Relaxed structures: InGaN2

A uniaxial stress strained InGaN2 along [0001]. Positive strain is tensile. Indices refer to the conventional cell of the ordered crystal (P3m1). The atoms and the rest of the lattice relaxed, so that the only stress is the imposed one.

InGaN2 (P3m1), -1% uniaxial strain along [0001], relaxed in PBEsol (Quantum ESPRESSO):
{"group": "P3m1", "cell": {"a": 3.36, "c": 10.877}, "sites": [["Ga", "1a", 0, 0, 0.2409], ["Ga", "1c", "2/3", "1/3", 0.0104], ["In", "1a", 0, 0, 0.7593], ["In", "1c", "2/3", "1/3", 0.4898], ["N", "1a", 0, 0, 0.4175], ["N", "1a", 0, 0, 0.9579], ["N", "1c", "2/3", "1/3", 0.1887], ["N", "1c", "2/3", "1/3", 0.6856]]}

InGaN2 (P3m1), -0.5% uniaxial strain along [0001], relaxed in PBEsol (Quantum ESPRESSO):
{"group": "P3m1", "cell": {"a": 3.356, "c": 10.932}, "sites": [["Ga", "1a", 0, 0, 0.2411], ["Ga", "1c", "2/3", "1/3", 0.0106], ["In", "1a", 0, 0, 0.7597], ["In", "1c", "2/3", "1/3", 0.4901], ["N", "1a", 0, 0, 0.4171], ["N", "1a", 0, 0, 0.9576], ["N", "1c", "2/3", "1/3", 0.1884], ["N", "1c", "2/3", "1/3", 0.6853]]}

InGaN2 (P3m1), +0.5% uniaxial strain along [0001], relaxed in PBEsol (Quantum ESPRESSO):
{"group": "P3m1", "cell": {"a": 3.347, "c": 11.041}, "sites": [["Ga", "1a", 0, 0, 0.2417], ["Ga", "1c", "2/3", "1/3", 0.0112], ["In", "1a", 0, 0, 0.7603], ["In", "1c", "2/3", "1/3", 0.4907], ["N", "1a", 0, 0, 0.4165], ["N", "1a", 0, 0, 0.9571], ["N", "1c", "2/3", "1/3", 0.1879], ["N", "1c", "2/3", "1/3", 0.6847]]}

InGaN2 (P3m1), +1% uniaxial strain along [0001], relaxed in PBEsol (Quantum ESPRESSO):
{"group": "P3m1", "cell": {"a": 3.343, "c": 11.096}, "sites": [["Ga", "1a", 0, 0, 0.2419], ["Ga", "1c", "2/3", "1/3", 0.0114], ["In", "1a", 0, 0, 0.7605], ["In", "1c", "2/3", "1/3", 0.491], ["N", "1a", 0, 0, 0.4162], ["N", "1a", 0, 0, 0.9568], ["N", "1c", "2/3", "1/3", 0.1876], ["N", "1c", "2/3", "1/3", 0.6844]]}

InGaN2 (P3m1), +1% uniaxial strain along [0001], other dimensions held, relaxed in PBEsol (Quantum ESPRESSO):
{"group": "P3m1", "cell": {"a": 3.35, "c": 11.096}, "sites": [["Ga", "1a", 0, 0, 0.2419], ["Ga", "1c", "2/3", "1/3", 0.0113], ["In", "1a", 0, 0, 0.7603], ["In", "1c", "2/3", "1/3", 0.4909], ["N", "1a", 0, 0, 0.4164], ["N", "1a", 0, 0, 0.9569], ["N", "1c", "2/3", "1/3", 0.1877], ["N", "1c", "2/3", "1/3", 0.6846]]}
